Relaxed structures from a DFT study of Sb on Si's site in Si2CN4 (Aea2)

They can include metastable forms and reference structures, such as a clean host or a free molecule. Learned potentials proposed many of the starting structures, and made any amorphous part.

A periodic cell (C12N48SbSi23, charge -1), relaxed in HSE06:
84
Lattice="10.9346 0 0 5.4673 -6.963 -7.2743 5.4673 6.963 -7.2743" pbc="T T T"
C 16.349 0.031 -14.361
C 10.935 -0.332 -13.426
N 11.013 0.654 -12.758
N 13.734 -1.16 -11.99
N 19.312 -1.184 -11.92
C 19.085 -0.005 -11.929
N 18.813 1.163 -11.889
C 13.708 0.031 -11.839
N 13.705 1.219 -11.64
Si 7.661 -4.08 -9.783
Si 15.868 -2.718 -9.759
Si 13.16 -4.121 -9.726
Si 10.416 -2.798 -9.74
Si 11.48 2.836 -9.716
Si 16.944 2.896 -9.728
Si 8.747 4.181 -9.731
Si 14.207 4.176 -9.714
N 10.742 -1.154 -9.512
N 16.008 -1.043 -9.547
C 10.918 0.033 -9.501
C 16.326 0.109 -9.515
N 11.082 1.218 -9.411
N 16.624 1.267 -9.431
N 17.151 -3.571 -9.097
N 11.649 -3.736 -8.981
N 8.924 -3.216 -8.985
N 14.386 -3.181 -8.972
N 7.523 3.24 -8.968
N 13 3.182 -8.971
N 10.262 3.826 -8.979
N 15.728 3.843 -8.972
Sb 5.831 -4.767 -7.384
Si 11.452 -4.111 -7.312
Si 8.679 -2.898 -7.3
Si 14.209 -2.825 -7.29
Si 7.684 2.771 -7.318
Si 13.143 2.818 -7.299
Si 15.915 4.147 -7.28
Si 10.395 4.167 -7.303
N 11.045 -5.745 -7.113
N 8.212 -1.27 -7.064
N 13.828 -1.192 -7.051
C 8.16 -0.07 -7.125
C 13.646 -0.007 -7.065
N 8.108 1.133 -7.143
N 13.455 1.176 -7.026
N 5.409 5.722 -6.989
N 10.709 5.808 -7.014
N 12.964 -3.782 -6.552
N 10.24 -3.139 -6.562
N 6.162 3.07 -6.561
N 11.63 3.221 -6.563
N 8.887 3.756 -6.564
N 14.382 3.756 -6.567
N 7.577 -3.968 -6.523
N 15.674 -3.232 -6.517
Si 13.125 -4.142 -4.873
Si 4.949 -2.857 -4.879
Si 10.398 -2.757 -4.889
Si 6.018 2.784 -4.871
Si 11.455 2.882 -4.883
Si 8.714 4.182 -4.907
Si 14.23 4.152 -4.911
Si 7.717 -4.182 -4.831
N 5.265 -1.197 -4.663
N 10.768 -1.116 -4.68
C 10.897 0.076 -4.665
C 5.474 -0.021 -4.62
N 11.017 1.269 -4.602
N 5.678 1.162 -4.524
N 13.012 3.176 -4.194
N 10.244 3.89 -4.17
N 6.204 -3.745 -4.098
N 11.629 -3.7 -4.127
N 3.439 -3.223 -4.107
N 8.898 -3.117 -4.123
N 7.532 3.187 -4.13
N 4.8 3.778 -4.141
N 2.944 -1.125 -2.285
N 8.305 -1.171 -2.175
C 2.676 0.044 -2.248
C 8.188 0.021 -2.198
N 2.396 1.212 -2.166
N 8.058 1.213 -2.17

A periodic cell (C12N48SbSi23, charge -2, net moment 1 μB), relaxed in HSE06:
84
Lattice="10.9346 0 0 5.4673 -6.963 -7.2743 5.4673 6.963 -7.2743" pbc="T T T"
C 16.358 0.054 -14.386
C 10.824 -0.419 -13.306
N 10.782 0.486 -12.544
N 19.22 -1.219 -11.916
N 13.743 -1.12 -11.941
C 19.025 -0.034 -11.929
C 13.697 0.082 -11.858
N 18.752 1.133 -11.887
N 13.678 1.271 -11.711
Si 15.871 -2.773 -9.753
Si 7.65 -4.132 -9.748
Si 13.138 -4.097 -9.747
Si 10.386 -2.799 -9.746
Si 11.505 2.827 -9.724
Si 16.938 2.873 -9.728
Si 8.757 4.129 -9.745
Si 14.229 4.192 -9.693
N 10.725 -1.155 -9.535
N 16.208 -1.129 -9.47
C 10.934 0.026 -9.513
C 16.387 0.055 -9.496
N 16.557 1.243 -9.467
N 11.141 1.203 -9.399
N 17.059 -3.789 -9.141
N 11.631 -3.73 -8.99
N 8.895 -3.201 -8.987
N 14.346 -3.129 -9.002
N 7.526 3.195 -8.977
N 13.012 3.197 -8.962
N 10.267 3.789 -8.978
N 15.744 3.836 -8.955
Sb 16.499 -4.997 -7.481
Si 11.455 -4.086 -7.313
Si 8.709 -2.853 -7.285
Si 14.226 -2.846 -7.295
Si 7.693 2.811 -7.307
Si 13.136 2.815 -7.293
Si 10.401 4.182 -7.313
Si 15.914 4.156 -7.267
N 8.357 -1.176 -7.154
N 11.011 -5.716 -7.103
C 8.256 0.011 -7.131
C 13.64 -0.018 -7.063
N 8.169 1.213 -7.064
N 10.767 5.823 -7.08
N 13.842 -1.198 -7.048
N 13.43 1.166 -7.027
N 5.427 5.72 -6.973
N 12.976 -3.799 -6.56
N 10.3 -3.068 -6.566
N 6.159 3.071 -6.567
N 11.624 3.232 -6.553
N 14.378 3.741 -6.556
N 8.877 3.837 -6.572
N 7.619 -3.801 -6.499
N 15.688 -3.26 -6.548
Si 13.132 -4.163 -4.882
Si 7.732 -4.093 -4.883
Si 4.972 -2.889 -4.919
Si 10.422 -2.743 -4.879
Si 6.007 2.781 -4.882
Si 11.442 2.892 -4.871
Si 14.202 4.131 -4.899
Si 8.703 4.233 -4.904
N 5.257 -1.21 -4.689
N 10.825 -1.11 -4.628
C 5.466 -0.033 -4.65
C 10.902 0.086 -4.649
N 5.664 1.154 -4.557
N 10.97 1.283 -4.622
N 7.516 3.215 -4.151
N 12.995 3.157 -4.169
N 10.234 3.914 -4.18
N 6.22 -3.733 -4.094
N 11.643 -3.708 -4.124
N 3.462 -3.267 -4.12
N 8.931 -3.086 -4.091
N 4.782 3.768 -4.146
N 2.945 -1.19 -2.275
C 2.739 -0.007 -2.284
N 2.534 1.172 -2.254
N 7.995 1.217 -2.254
C 8.183 0.035 -2.205
N 8.35 -1.15 -2.115

A periodic cell (C12N48SbSi23, charge -3), relaxed in HSE06:
84
Lattice="10.9346 0 0 5.4673 -6.963 -7.2743 5.4673 6.963 -7.2743" pbc="T T T"
C 16.449 0.069 -14.333
C 20.464 -0.076 -13.74
C 19.528 -0.092 -12.445
N 19.086 1.046 -11.964
N 19.249 -1.238 -11.885
C 13.742 0.118 -11.875
N 13.571 1.302 -11.881
N 13.915 -1.075 -11.815
Si 7.72 -4.146 -9.674
Si 13.159 -4.136 -9.713
Si 10.424 -2.805 -9.703
Si 11.527 2.85 -9.697
Si 16.986 2.801 -9.651
Si 8.792 4.12 -9.711
Si 15.945 -2.879 -9.649
Si 14.292 4.158 -9.62
N 10.854 -1.168 -9.513
C 10.97 0.024 -9.535
N 11.105 1.218 -9.508
N 16.332 -1.234 -9.361
C 16.478 -0.04 -9.386
N 16.596 1.161 -9.339
N 17.086 -3.981 -9.032
N 11.665 -3.742 -8.935
N 14.407 -3.245 -8.939
N 8.928 -3.142 -8.918
N 7.575 3.192 -8.918
N 13.042 3.157 -8.924
N 10.305 3.802 -8.92
N 15.803 3.826 -8.878
Si 13.134 2.726 -7.253
Si 10.471 4.202 -7.254
Sb 5.818 -5.02 -7.206
Si 11.512 -4.068 -7.247
Si 14.276 -2.911 -7.244
Si 8.813 -2.706 -7.236
N 8.642 -0.995 -7.166
Si 7.714 2.936 -7.23
Si 15.832 4.272 -7.17
N 14.958 -5.917 -7.132
N 13.981 -1.232 -7.086
C 13.618 -0.095 -7.094
C 8.356 0.157 -7.051
N 13.231 1.044 -7.07
N 10.884 5.834 -7.064
N 11.06 -5.699 -7.028
N 8.089 1.322 -6.888
N 15.784 5.84 -6.689
N 12.989 -3.735 -6.483
N 15.756 -3.257 -6.505
N 10.359 -3.055 -6.492
N 11.643 3.2 -6.493
N 6.225 3.35 -6.498
N 14.407 3.525 -6.492
N 8.94 3.921 -6.507
N 7.646 -3.515 -6.421
Si 13.266 -4.332 -4.859
Si 7.779 -3.977 -4.855
Si 4.99 -2.835 -4.88
Si 6.043 2.873 -4.864
Si 14.226 4.155 -4.878
Si 10.549 -2.815 -4.791
Si 11.501 2.847 -4.804
Si 8.78 4.253 -4.819
C 5.503 0.021 -4.712
N 5.731 1.201 -4.746
N 5.269 -1.155 -4.643
C 11.01 0.015 -4.573
N 11.042 1.215 -4.601
N 10.973 -1.184 -4.496
N 11.722 -3.854 -4.064
N 6.257 -3.687 -4.063
N 3.502 -3.252 -4.078
N 13.035 3.126 -4.087
N 7.547 3.275 -4.096
N 4.793 3.723 -4.066
N 10.284 3.842 -4.082
N 9.03 -3.129 -4.01
N 7.909 1.147 -2.407
N 2.957 -1.197 -2.206
C 2.847 -0.001 -2.195
C 8.174 -0.01 -2.234
N 8.382 -1.184 -2.082
N 2.747 1.193 -2.135

A periodic cell (C12N48SbSi23, net moment 1 μB), relaxed in HSE06:
84
Lattice="10.9346 0 0 5.4673 -6.963 -7.2743 5.4673 6.963 -7.2743" pbc="T T T"
C 16.349 0.027 -14.35
C 10.962 -0.282 -13.703
N 11.052 0.801 -13.153
N 13.723 -1.169 -11.969
N 19.347 -1.174 -11.937
C 19.112 0.003 -11.937
N 18.866 1.175 -11.894
C 13.687 0.024 -11.839
N 13.654 1.214 -11.663
Si 7.681 -4.113 -9.782
Si 15.846 -2.733 -9.764
Si 13.154 -4.135 -9.721
Si 10.418 -2.806 -9.737
Si 11.464 2.831 -9.716
Si 16.945 2.86 -9.739
Si 8.732 4.168 -9.719
Si 14.199 4.168 -9.712
N 10.744 -1.166 -9.498
N 16.073 -1.09 -9.507
C 10.914 0.022 -9.496
C 16.36 0.071 -9.508
N 16.638 1.232 -9.454
N 11.076 1.208 -9.437
N 17.134 -3.627 -9.108
N 11.643 -3.755 -8.978
N 8.918 -3.217 -8.987
N 14.377 -3.181 -8.964
N 7.509 3.223 -8.964
N 12.981 3.191 -8.972
N 10.248 3.815 -8.975
N 15.712 3.784 -8.977
Sb 5.863 -4.603 -7.327
Si 11.451 -4.123 -7.306
Si 8.705 -2.875 -7.305
Si 14.176 -2.799 -7.292
Si 7.685 2.763 -7.314
Si 13.122 2.826 -7.301
Si 15.896 4.048 -7.296
Si 10.386 4.168 -7.3
N 11.047 -5.749 -7.082
N 8.228 -1.264 -7.059
C 8.174 -0.064 -7.117
C 13.627 0.008 -7.068
N 8.118 1.135 -7.13
N 13.797 -1.178 -7.049
N 13.451 1.191 -7.034
N 5.434 5.644 -7.029
N 10.707 5.805 -7.022
N 12.965 -3.785 -6.553
N 10.245 -3.137 -6.559
N 6.157 3.046 -6.551
N 11.617 3.221 -6.557
N 8.873 3.766 -6.563
N 14.371 3.758 -6.565
N 7.592 -3.937 -6.513
N 15.657 -3.171 -6.503
Si 13.123 -4.138 -4.874
Si 10.401 -2.759 -4.886
Si 6.013 2.779 -4.856
Si 11.451 2.873 -4.881
Si 8.704 4.174 -4.903
Si 14.227 4.152 -4.904
Si 7.716 -4.169 -4.815
Si 4.935 -2.831 -4.845
N 10.776 -1.125 -4.656
C 10.908 0.066 -4.652
N 5.274 -1.194 -4.611
C 5.469 -0.014 -4.582
N 11.036 1.258 -4.596
N 5.659 1.168 -4.496
N 13.007 3.18 -4.181
N 10.235 3.877 -4.166
N 6.182 -3.767 -4.109
N 11.621 -3.722 -4.13
N 3.422 -3.207 -4.102
N 8.894 -3.112 -4.12
N 7.527 3.177 -4.124
N 4.799 3.783 -4.14
N 2.922 -1.141 -2.253
C 2.669 0.026 -2.217
C 8.213 0.017 -2.183
N 8.075 1.208 -2.159
N 8.356 -1.172 -2.148
N 2.393 1.198 -2.124

A periodic cell (C12N48SbSi23, charge +1), relaxed in DD-RSH-CAM:
84
Lattice="10.9346 0 0 5.4673 -6.963 -7.2743 5.4673 6.963 -7.2743" pbc="T T T"
C 16.375 0.019 -14.361
C 10.822 -0.163 -14.217
N 13.836 -1.166 -11.919
N 19.342 -1.164 -11.941
C 13.664 0.01 -11.874
C 19.131 0.01 -11.938
N 18.921 1.18 -11.898
N 13.483 1.188 -11.791
Si 7.726 -4.174 -9.764
Si 15.845 -2.788 -9.754
Si 13.147 -4.146 -9.696
Si 10.418 -2.797 -9.706
Si 11.455 2.83 -9.7
Si 16.937 2.791 -9.719
Si 8.703 4.128 -9.673
Si 14.216 4.164 -9.682
N 10.703 -1.154 -9.468
C 10.923 0.018 -9.497
C 16.421 -0.02 -9.505
N 16.615 1.148 -9.527
N 11.141 1.189 -9.483
N 16.232 -1.198 -9.432
N 17.093 -3.812 -9.108
N 8.913 -3.224 -8.951
N 12.954 3.245 -8.953
N 11.651 -3.736 -8.942
N 14.397 -3.221 -8.92
N 7.487 3.171 -8.928
N 15.7 3.692 -8.942
N 10.219 3.764 -8.944
Sb 5.918 -4.257 -7.256
Si 11.472 -4.141 -7.277
Si 8.784 -2.824 -7.285
Si 14.121 -2.744 -7.282
Si 7.683 2.77 -7.27
Si 13.116 2.858 -7.289
Si 15.886 4.007 -7.283
Si 10.386 4.166 -7.283
N 11.112 -5.77 -7.062
N 8.326 -1.228 -7.05
N 13.701 -1.141 -7.125
C 8.202 -0.04 -7.08
C 13.58 0.045 -7.117
N 8.069 1.14 -7.067
N 13.452 1.223 -7.071
N 5.396 5.642 -7.098
N 10.696 5.81 -7.072
N 5.255 -5.945 -6.674
N 7.629 -3.836 -6.466
N 12.973 -3.762 -6.518
N 10.269 -3.17 -6.516
N 15.62 -3.019 -6.451
N 6.169 3.095 -6.505
N 11.627 3.244 -6.525
N 8.882 3.761 -6.529
N 14.376 3.757 -6.529
Si 11.467 2.838 -4.869
Si 8.72 4.159 -4.87
Si 14.218 4.164 -4.87
Si 7.711 -4.142 -4.77
Si 13.133 -4.144 -4.85
Si 4.903 -2.752 -4.761
Si 10.424 -2.785 -4.846
Si 6.011 2.811 -4.821
C 10.941 0.029 -4.655
N 10.764 -1.149 -4.63
N 11.119 1.207 -4.633
N 5.239 -1.144 -4.471
C 5.453 0.027 -4.52
N 5.664 1.195 -4.516
N 11.635 -3.751 -4.095
N 6.161 -3.745 -4.107
N 3.41 -3.203 -4.061
N 8.919 -3.159 -4.076
N 7.514 3.212 -4.085
N 12.996 3.198 -4.132
N 4.783 3.784 -4.101
N 10.234 3.8 -4.131
N 2.879 -1.192 -2.18
C 2.7 -0.021 -2.191
C 8.246 0.013 -2.196
N 8.022 1.183 -2.195
N 8.483 -1.154 -2.149
N 2.501 1.161 -2.14

A periodic cell (C12N48SbSi23, charge -1), relaxed in DD-RSH-CAM:
84
Lattice="10.9346 0 0 5.4673 -6.963 -7.2743 5.4673 6.963 -7.2743" pbc="T T T"
C 16.364 0.025 -14.384
C 10.915 -0.364 -13.446
N 11.02 0.596 -12.77
N 19.321 -1.172 -11.954
N 13.795 -1.148 -11.976
C 19.1 0.001 -11.96
C 13.711 0.037 -11.864
N 18.836 1.163 -11.924
N 13.667 1.221 -11.703
Si 7.669 -4.079 -9.771
Si 15.87 -2.733 -9.754
Si 13.158 -4.118 -9.715
Si 10.418 -2.794 -9.732
Si 11.467 2.84 -9.711
Si 16.938 2.875 -9.716
Si 8.729 4.18 -9.712
Si 14.206 4.176 -9.7
N 16.028 -1.061 -9.566
N 10.727 -1.145 -9.528
C 10.924 0.031 -9.526
C 16.342 0.085 -9.54
N 16.646 1.234 -9.472
N 11.115 1.206 -9.45
N 17.156 -3.574 -9.089
N 11.655 -3.721 -8.962
N 8.933 -3.219 -8.969
N 14.395 -3.194 -8.952
N 12.973 3.22 -8.954
N 10.236 3.801 -8.959
N 7.504 3.246 -8.949
N 15.707 3.789 -8.949
Sb 5.834 -4.699 -7.36
Si 11.458 -4.118 -7.299
Si 8.697 -2.878 -7.29
Si 14.195 -2.806 -7.28
Si 7.676 2.78 -7.303
Si 13.125 2.824 -7.292
Si 15.898 4.118 -7.265
Si 10.387 4.166 -7.29
N 11.09 -5.762 -7.127
N 8.294 -1.237 -7.078
N 13.819 -1.171 -7.09
C 8.188 -0.05 -7.131
C 13.62 0.002 -7.104
N 8.086 1.141 -7.145
N 13.411 1.174 -7.076
N 10.7 5.813 -7.057
N 5.35 5.691 -6.997
N 7.563 -3.896 -6.502
N 12.959 -3.76 -6.536
N 10.238 -3.169 -6.542
N 15.652 -3.194 -6.493
N 6.165 3.08 -6.539
N 11.623 3.233 -6.545
N 14.376 3.717 -6.544
N 8.884 3.754 -6.546
Si 13.13 -4.139 -4.864
Si 4.935 -2.836 -4.856
Si 10.403 -2.773 -4.876
Si 6.012 2.789 -4.857
Si 11.457 2.87 -4.873
Si 8.712 4.181 -4.891
Si 14.222 4.153 -4.902
Si 7.708 -4.159 -4.823
N 10.75 -1.125 -4.692
C 10.915 0.056 -4.683
N 5.243 -1.179 -4.638
C 5.467 -0.012 -4.613
N 11.077 1.236 -4.636
N 5.69 1.16 -4.54
N 13 3.199 -4.172
N 10.227 3.841 -4.15
N 6.193 -3.73 -4.088
N 11.637 -3.703 -4.108
N 3.432 -3.218 -4.085
N 8.91 -3.136 -4.1
N 7.514 3.214 -4.11
N 4.784 3.764 -4.124
N 2.945 -1.121 -2.272
C 2.687 0.043 -2.254
N 8.365 -1.152 -2.198
C 8.204 0.027 -2.218
N 2.423 1.21 -2.198
N 8.033 1.207 -2.199

A periodic cell (C12N48SbSi23, charge -2, net moment 1 μB), relaxed in DD-RSH-CAM:
84
Lattice="10.9346 0 0 5.4673 -6.963 -7.2743 5.4673 6.963 -7.2743" pbc="T T T"
C 16.374 0.041 -14.402
C 10.81 -0.456 -13.331
N 10.803 0.426 -12.562
N 13.795 -1.112 -11.952
C 19.049 -0.029 -11.957
N 19.237 -1.208 -11.948
C 13.693 0.081 -11.895
N 18.788 1.135 -11.921
N 13.629 1.263 -11.784
Si 7.654 -4.12 -9.735
Si 13.141 -4.102 -9.733
Si 10.393 -2.796 -9.736
Si 15.87 -2.778 -9.747
Si 11.489 2.833 -9.718
Si 16.937 2.86 -9.716
Si 8.744 4.144 -9.726
Si 14.225 4.183 -9.682
N 10.719 -1.146 -9.551
N 16.179 -1.124 -9.508
C 10.939 0.025 -9.54
C 16.392 0.045 -9.522
N 16.603 1.219 -9.491
N 11.159 1.194 -9.444
N 17.073 -3.759 -9.12
N 11.64 -3.718 -8.973
N 8.912 -3.208 -8.968
N 14.356 -3.149 -8.982
N 7.507 3.225 -8.957
N 10.245 3.772 -8.956
N 12.984 3.226 -8.942
N 15.72 3.781 -8.933
Sb 16.515 -4.936 -7.455
Si 11.462 -4.098 -7.302
Si 8.728 -2.831 -7.276
Si 14.209 -2.829 -7.284
Si 7.687 2.817 -7.296
Si 13.119 2.816 -7.284
Si 15.897 4.117 -7.253
Si 10.392 4.177 -7.297
N 8.451 -1.142 -7.18
C 8.291 0.029 -7.153
N 11.069 -5.742 -7.122
N 13.829 -1.181 -7.081
C 13.615 -0.011 -7.096
N 8.151 1.218 -7.091
N 13.391 1.16 -7.069
N 10.743 5.823 -7.1
N 5.366 5.684 -6.989
N 8.876 3.823 -6.553
N 12.968 -3.78 -6.542
N 7.607 -3.703 -6.466
N 15.657 -3.232 -6.518
N 10.297 -3.111 -6.545
N 6.165 3.078 -6.543
N 11.62 3.241 -6.534
N 14.373 3.7 -6.533
Si 13.138 -4.159 -4.87
Si 7.72 -4.074 -4.875
Si 4.958 -2.866 -4.897
Si 10.422 -2.764 -4.865
Si 6.004 2.785 -4.867
Si 11.444 2.88 -4.859
Si 14.198 4.131 -4.89
Si 8.701 4.227 -4.891
N 5.235 -1.189 -4.673
C 10.916 0.065 -4.665
N 10.792 -1.12 -4.645
C 5.462 -0.024 -4.643
N 5.684 1.151 -4.565
N 11.036 1.25 -4.643
N 10.215 3.866 -4.158
N 6.21 -3.714 -4.081
N 11.652 -3.71 -4.105
N 3.455 -3.257 -4.097
N 8.944 -3.123 -4.065
N 7.5 3.237 -4.127
N 12.984 3.182 -4.148
N 4.771 3.755 -4.128
N 2.961 -1.168 -2.275
C 2.738 0.006 -2.284
N 2.52 1.176 -2.264
N 7.982 1.208 -2.265
N 8.393 -1.139 -2.157
C 8.197 0.036 -2.226

A periodic cell (C12N48SbSi23, charge -3), relaxed in DD-RSH-CAM:
84
Lattice="10.9346 0 0 5.4673 -6.963 -7.2743 5.4673 6.963 -7.2743" pbc="T T T"
C 16.449 0.048 -14.349
C 20.498 -0.089 -13.751
C 19.551 -0.082 -12.464
N 19.115 1.059 -12.003
N 19.277 -1.223 -11.906
N 13.923 -1.074 -11.854
C 13.734 0.11 -11.905
N 13.548 1.284 -11.911
Si 7.711 -4.137 -9.664
Si 13.164 -4.133 -9.699
Si 15.93 -2.863 -9.651
Si 10.425 -2.808 -9.693
Si 11.526 2.844 -9.691
Si 8.789 4.126 -9.698
Si 16.985 2.81 -9.647
Si 14.288 4.159 -9.618
N 10.828 -1.163 -9.522
C 10.977 0.018 -9.542
N 11.149 1.2 -9.519
N 16.296 -1.211 -9.397
C 16.473 -0.029 -9.417
N 16.623 1.159 -9.373
N 17.084 -3.935 -9.018
N 11.674 -3.73 -8.92
N 8.937 -3.162 -8.898
N 14.408 -3.242 -8.922
N 7.558 3.22 -8.903
N 13.026 3.19 -8.906
N 10.292 3.77 -8.906
N 15.783 3.8 -8.861
Sb 5.803 -4.961 -7.197
Si 11.523 -4.089 -7.241
Si 14.259 -2.89 -7.235
Si 8.828 -2.708 -7.22
N 8.678 -0.993 -7.176
Si 13.13 2.742 -7.243
Si 7.704 2.921 -7.225
Si 10.457 4.187 -7.246
Si 15.823 4.244 -7.157
N 15.009 -5.937 -7.136
N 11.105 -5.732 -7.055
N 13.944 -1.216 -7.095
C 13.61 -0.078 -7.108
C 8.363 0.145 -7.08
N 13.254 1.062 -7.094
N 10.838 5.825 -7.076
N 8.067 1.298 -6.942
N 15.777 5.812 -6.702
N 12.991 -3.735 -6.476
N 15.727 -3.24 -6.483
N 10.361 -3.098 -6.48
N 11.644 3.21 -6.478
N 6.219 3.328 -6.48
N 14.397 3.524 -6.468
N 8.938 3.881 -6.491
N 7.653 -3.464 -6.384
Si 13.277 -4.326 -4.856
Si 4.99 -2.826 -4.862
Si 14.225 4.162 -4.862
Si 7.778 -3.982 -4.843
Si 10.545 -2.827 -4.786
Si 11.498 2.846 -4.795
Si 6.039 2.866 -4.844
Si 8.771 4.245 -4.816
C 5.509 0.022 -4.699
N 5.746 1.192 -4.717
N 5.266 -1.145 -4.647
C 11.008 0.01 -4.588
N 11.094 1.2 -4.604
N 10.918 -1.179 -4.529
N 11.736 -3.836 -4.053
N 3.508 -3.251 -4.06
N 13.016 3.165 -4.066
N 7.537 3.282 -4.077
N 4.788 3.713 -4.052
N 10.266 3.818 -4.074
N 6.259 -3.678 -4.05
N 9.043 -3.17 -3.99
N 7.926 1.155 -2.381
N 2.991 -1.182 -2.213
C 2.834 0.001 -2.209
C 8.193 0.001 -2.245
N 2.687 1.183 -2.164
N 8.41 -1.168 -2.134

A periodic cell (C12N48SbSi23, net moment 1 μB), relaxed in DD-RSH-CAM:
84
Lattice="10.9346 0 0 5.4673 -6.963 -7.2743 5.4673 6.963 -7.2743" pbc="T T T"
C 16.361 0.021 -14.372
C 10.941 -0.276 -13.753
N 11.063 0.805 -13.225
N 13.771 -1.159 -11.97
N 19.369 -1.162 -11.967
C 19.125 0.007 -11.962
C 13.689 0.026 -11.864
N 18.872 1.17 -11.923
N 13.616 1.21 -11.713
Si 7.687 -4.111 -9.768
Si 15.846 -2.742 -9.758
Si 13.153 -4.135 -9.708
Si 10.419 -2.804 -9.725
Si 11.457 2.832 -9.705
Si 16.942 2.848 -9.723
Si 8.721 4.167 -9.701
Si 14.201 4.166 -9.696
N 10.727 -1.157 -9.515
N 16.066 -1.092 -9.535
C 10.919 0.02 -9.516
C 16.363 0.058 -9.534
N 11.108 1.196 -9.467
N 16.655 1.209 -9.488
N 17.143 -3.615 -9.095
N 11.651 -3.736 -8.957
N 8.928 -3.226 -8.965
N 12.962 3.219 -8.954
N 15.698 3.745 -8.952
N 10.23 3.791 -8.954
N 14.387 -3.2 -8.944
N 7.495 3.233 -8.943
Sb 5.865 -4.555 -7.311
Si 11.456 -4.129 -7.292
Si 8.719 -2.862 -7.291
Si 14.167 -2.792 -7.282
Si 7.68 2.772 -7.298
Si 13.113 2.825 -7.291
Si 15.884 4.034 -7.279
Si 10.383 4.166 -7.287
N 11.089 -5.767 -7.101
N 8.293 -1.238 -7.075
N 13.806 -1.165 -7.084
C 8.19 -0.05 -7.124
C 13.614 0.009 -7.1
N 8.087 1.138 -7.135
N 13.415 1.181 -7.073
N 10.693 5.81 -7.055
N 5.371 5.638 -7.028
N 7.575 -3.879 -6.491
N 12.957 -3.762 -6.532
N 10.242 -3.17 -6.536
N 15.635 -3.166 -6.476
N 6.165 3.072 -6.527
N 11.62 3.234 -6.538
N 14.371 3.722 -6.539
N 8.878 3.754 -6.542
Si 13.127 -4.138 -4.861
Si 10.405 -2.774 -4.87
Si 11.453 2.861 -4.871
Si 8.706 4.172 -4.887
Si 14.222 4.153 -4.89
Si 7.709 -4.155 -4.803
Si 4.924 -2.818 -4.824
Si 6.011 2.783 -4.841
N 10.752 -1.131 -4.673
C 10.919 0.049 -4.671
N 5.248 -1.179 -4.605
C 5.465 -0.01 -4.589
N 11.085 1.229 -4.626
N 5.679 1.161 -4.524
N 12.993 3.205 -4.157
N 6.178 -3.749 -4.093
N 11.633 -3.718 -4.108
N 3.422 -3.213 -4.078
N 8.908 -3.141 -4.094
N 7.513 3.203 -4.103
N 4.784 3.763 -4.119
N 10.223 3.833 -4.146
N 2.931 -1.136 -2.252
N 8.401 -1.16 -2.171
C 2.677 0.026 -2.23
C 8.22 0.017 -2.203
N 2.405 1.192 -2.156
N 8.045 1.196 -2.186

A periodic cell (C12N48SbSi23, charge -2, atomic moments summing to 0.5 μB), relaxed in r2SCAN:
84
Lattice="10.9346 0 0 5.4673 -6.963 -7.2743 5.4673 6.963 -7.2743" pbc="T T T"
C 16.364 0.048 -14.38
C 10.837 -0.435 -13.285
N 10.807 0.468 -12.502
N 19.185 -1.23 -11.909
N 13.764 -1.125 -11.901
C 19.025 -0.033 -11.924
C 13.698 0.084 -11.853
N 18.784 1.147 -11.875
N 13.667 1.281 -11.73
Si 7.654 -4.129 -9.752
Si 13.133 -4.097 -9.753
Si 10.389 -2.792 -9.752
Si 15.874 -2.785 -9.754
Si 11.5 2.835 -9.731
Si 16.937 2.866 -9.731
Si 8.756 4.132 -9.747
Si 14.226 4.188 -9.704
N 10.751 -1.16 -9.52
N 16.204 -1.143 -9.465
C 10.943 0.03 -9.513
C 16.384 0.047 -9.491
N 16.557 1.242 -9.451
N 11.136 1.216 -9.4
N 17.059 -3.804 -9.141
N 11.624 -3.737 -8.998
N 8.893 -3.181 -8.998
N 14.344 -3.134 -9.007
N 7.525 3.193 -8.983
N 13.01 3.196 -8.968
N 10.266 3.796 -8.98
N 15.743 3.838 -8.964
Sb 16.509 -5.021 -7.467
Si 11.457 -4.092 -7.319
Si 8.711 -2.849 -7.296
Si 14.223 -2.843 -7.3
Si 7.685 2.816 -7.309
Si 13.134 2.82 -7.299
Si 10.396 4.177 -7.312
Si 15.908 4.159 -7.276
N 11.025 -5.717 -7.092
N 8.398 -1.172 -7.145
C 8.268 0.019 -7.123
C 13.634 -0.016 -7.069
N 10.766 5.812 -7.067
N 13.814 -1.207 -7.045
N 8.164 1.225 -7.046
N 13.443 1.177 -7.031
N 5.431 5.721 -6.973
N 12.979 -3.807 -6.568
N 15.69 -3.236 -6.554
N 10.298 -3.077 -6.574
N 6.147 3.072 -6.574
N 11.618 3.219 -6.56
N 8.867 3.847 -6.576
N 14.372 3.755 -6.566
N 7.609 -3.786 -6.51
Si 13.131 -4.16 -4.887
Si 7.721 -4.086 -4.894
Si 4.965 -2.879 -4.923
Si 10.418 -2.756 -4.887
Si 6.003 2.79 -4.888
Si 11.447 2.884 -4.876
Si 14.198 4.134 -4.905
Si 8.707 4.231 -4.904
N 5.246 -1.207 -4.667
N 10.827 -1.13 -4.62
C 5.452 -0.022 -4.639
C 10.91 0.072 -4.649
N 10.986 1.275 -4.619
N 5.648 1.171 -4.546
N 13.003 3.145 -4.178
N 7.514 3.215 -4.157
N 4.784 3.787 -4.155
N 10.237 3.903 -4.181
N 6.21 -3.733 -4.102
N 11.635 -3.725 -4.129
N 3.452 -3.251 -4.126
N 8.925 -3.087 -4.101
N 2.944 -1.193 -2.258
C 2.757 0 -2.278
C 8.171 0.033 -2.214
N 2.573 1.189 -2.247
N 7.983 1.222 -2.248
N 8.339 -1.159 -2.128
